Relaxed structures: Sb4Se3Te3

In Sb4Se3Te3, one Se atom in 9 (3-fold site) was replaced by P or As. All runs used one cell of 30 atoms, in which the atoms and the lattice relaxed.

Sb4Se3Te3 (P-1), relaxed in PBE+D3(BJ) (VASP):
{"group": "P-1", "cell": {"a": 4.149, "b": 7.197, "c": 9.977, "alpha": 96.49, "beta": 101.86, "gamma": 90.11}, "sites": [["Sb", "2i", 0.0952, 0.6828, 0.1909], ["Sb", "2i", 0.3992, 0.79, 0.7976], ["Se", "1e", 0.5, 0.5, 0], ["Se", "2i", 0.1794, 0.394, 0.3602], ["Te", "1a", 0, 0, 0], ["Te", "2i", 0.3172, 0.1145, 0.6303]]}

P substituting for Se (3-fold site) in Sb4Se3Te3 (P-1), 1 in 9, relaxed in PBE+D3(BJ) (VASP):
30
Lattice="0.7671 4.1041 -7.0669 -9.7879 -2.0605 -0.0668 -0.7685 8.2659 7.1004" pbc="T T T"
Sb -7.109 3.976 -5.597
Sb -1.376 4.113 -4.808
P -5.794 2.044 -4.368
Se 0.364 2.051 -3.532
Se 0.379 6.176 -3.53
Se -3.237 4.106 -2.762
Se -3.249 8.264 -2.738
Sb -7.554 2.047 -2.384
Sb -7.685 6.181 -2.292
Sb -1.816 2.068 -1.475
Sb -1.746 6.187 -1.416
Te -6.038 -0.023 -0.892
Te -6.059 4.123 -0.886
Te -6.055 8.259 -0.87
Te -0.02 4.111 0
Te -0.029 8.267 0.025
Te -0.012 12.361 0.031
Te -3.739 2.072 0.833
Te -3.734 6.188 0.837
Te -3.784 10.316 0.875
Sb -7.998 4.119 1.406
Sb -7.863 8.373 1.502
Sb -2.104 4.129 2.232
Sb -2.148 8.255 2.267
Se -6.57 2.056 2.725
Se -6.563 6.199 2.721
Se -0.402 6.199 3.552
Se -4.037 8.267 4.322
Sb -8.461 6.207 4.779
Sb -2.653 6.182 5.612

As substituting for Se (3-fold site) in Sb4Se3Te3 (P-1), 1 in 9, relaxed in PBE+D3(BJ) (VASP):
30
Lattice="0.774 4.1141 -7.0784 -9.7894 -2.0626 -0.0561 -0.7792 8.2862 7.1114" pbc="T T T"
Sb -7.101 4.022 -5.603
Sb -1.379 4.127 -4.807
As -5.65 2.055 -4.336
Se 0.36 2.053 -3.541
Se 0.367 6.193 -3.538
Se -3.236 4.107 -2.766
Se -3.243 8.293 -2.744
Sb -7.581 2.057 -2.341
Sb -7.702 6.195 -2.289
Sb -1.8 2.065 -1.478
Sb -1.752 6.205 -1.42
Te -6.063 -0.012 -0.883
Te -6.077 4.136 -0.873
Te -6.068 8.275 -0.875
Te -0.036 4.127 0.004
Te -0.038 8.281 0.019
Te -0.012 12.391 0.041
Te -3.739 2.073 0.832
Te -3.742 6.204 0.835
Te -3.777 10.344 0.859
Sb -8.004 4.137 1.423
Sb -7.852 8.363 1.498
Sb -2.126 4.137 2.235
Sb -2.163 8.277 2.266
Se -6.58 2.077 2.738
Se -6.576 6.204 2.735
Se -0.419 6.216 3.553
Se -4.039 8.282 4.329
Sb -8.498 6.227 4.8
Sb -2.638 6.2 5.608
